Relaxed structures: MnCo

Biaxial strain was applied to MnCo in the (111) plane. Positive strain is tensile. The atoms and the rest of the lattice relaxed, so that the only stress is the imposed one.

MnCo (Pm-3m), spin-polarized, relaxed in SCAN (VASP):
{"group": "Pm-3m", "cell": {"a": 2.836}, "sites": [["Co", "1b", 0.5, 0.5, 0.5], ["Mn", "1a", 0, 0, 0]]}

MnCo (Pm-3m), spin-polarized, relaxed in LDA (CP2K):
{"group": "Pm-3m", "cell": {"a": 2.781}, "sites": [["Co", "1b", 0.5, 0.5, 0.5], ["Mn", "1a", 0, 0, 0]]}

MnCo (Pm-3m), -3% biaxial strain in the (111) plane, spin-polarized, relaxed in PBEsol (VASP):
{"group": "R-3m", "cell": {"a": 3.853, "c": 4.975}, "sites": [["Co", "3b", 0, 0, 0.5], ["Mn", "3a", 0, 0, 0]]}

MnCo (Pm-3m), -3% biaxial strain in the (111) plane, spin-polarized, relaxed in SCAN (VASP):
{"group": "R-3m", "cell": {"a": 3.891, "c": 5.008}, "sites": [["Co", "3b", 0, 0, 0.5], ["Mn", "3a", 0, 0, 0]]}

MnCo (Pm-3m), -3% biaxial strain in the (111) plane, spin-polarized, relaxed in LDA (CP2K):
{"group": "R-3m", "cell": {"a": 3.815, "c": 4.933}, "sites": [["Co", "3b", 0, 0, 0.5], ["Mn", "3a", 0, 0, 0]]}

MnCo (Pm-3m), -1.5% biaxial strain in the (111) plane, spin-polarized, relaxed in PBEsol (VASP):
{"group": "R-3m", "cell": {"a": 3.913, "c": 4.916}, "sites": [["Co", "3b", 0, 0, 0.5], ["Mn", "3a", 0, 0, 0]]}

MnCo (Pm-3m), -1.5% biaxial strain in the (111) plane, spin-polarized, relaxed in SCAN (VASP):
{"group": "R-3m", "cell": {"a": 3.951, "c": 4.957}, "sites": [["Co", "3b", 0, 0, 0.5], ["Mn", "3a", 0, 0, 0]]}

MnCo (Pm-3m), -1.5% biaxial strain in the (111) plane, spin-polarized, relaxed in LDA (CP2K):
{"group": "R-3m", "cell": {"a": 3.874, "c": 4.87}, "sites": [["Co", "3b", 0, 0, 0.5], ["Mn", "3a", 0, 0, 0]]}

MnCo (Pm-3m), +1.5% biaxial strain in the (111) plane, spin-polarized, relaxed in PBEsol (VASP):
{"group": "R-3m", "cell": {"a": 4.032, "c": 4.824}, "sites": [["Co", "3b", 0, 0, 0.5], ["Mn", "3a", 0, 0, 0]]}

MnCo (Pm-3m), +1.5% biaxial strain in the (111) plane, spin-polarized, relaxed in SCAN (VASP):
{"group": "R-3m", "cell": {"a": 4.071, "c": 4.873}, "sites": [["Co", "3b", 0, 0, 0.5], ["Mn", "3a", 0, 0, 0]]}

MnCo (Pm-3m), +1.5% biaxial strain in the (111) plane, spin-polarized, relaxed in LDA (CP2K):
{"group": "R-3m", "cell": {"a": 3.992, "c": 4.773}, "sites": [["Co", "3b", 0, 0, 0.5], ["Mn", "3a", 0, 0, 0]]}

MnCo (Pm-3m), +3% biaxial strain in the (111) plane, spin-polarized, relaxed in PBEsol (VASP):
{"group": "R-3m", "cell": {"a": 4.092, "c": 4.79}, "sites": [["Co", "3b", 0, 0, 0.5], ["Mn", "3a", 0, 0, 0]]}

MnCo (Pm-3m), +3% biaxial strain in the (111) plane, spin-polarized, relaxed in SCAN (VASP):
{"group": "R-3m", "cell": {"a": 4.132, "c": 4.843}, "sites": [["Co", "3b", 0, 0, 0.5], ["Mn", "3a", 0, 0, 0]]}

MnCo (Pm-3m), +3% biaxial strain in the (111) plane, spin-polarized, relaxed in LDA (CP2K):
{"group": "R-3m", "cell": {"a": 4.051, "c": 4.735}, "sites": [["Co", "3b", 0, 0, 0.5], ["Mn", "3a", 0, 0, 0]]}

MnCo (Pm-3m), +3% biaxial strain in the (111) plane, other dimensions held, spin-polarized, relaxed in PBEsol (VASP):
{"group": "R-3m", "cell": {"a": 4.092, "c": 4.865}, "sites": [["Co", "3b", 0, 0, 0.5], ["Mn", "3a", 0, 0, 0]]}

MnCo (Pm-3m), +3% biaxial strain in the (111) plane, other dimensions held, spin-polarized, relaxed in SCAN (VASP):
{"group": "R-3m", "cell": {"a": 4.132, "c": 4.913}, "sites": [["Co", "3b", 0, 0, 0.5], ["Mn", "3a", 0, 0, 0]]}

MnCo (Pm-3m), +3% biaxial strain in the (111) plane, other dimensions held, spin-polarized, relaxed in LDA (CP2K):
{"group": "R-3m", "cell": {"a": 4.051, "c": 4.817}, "sites": [["Co", "3b", 0, 0, 0.5], ["Mn", "3a", 0, 0, 0]]}
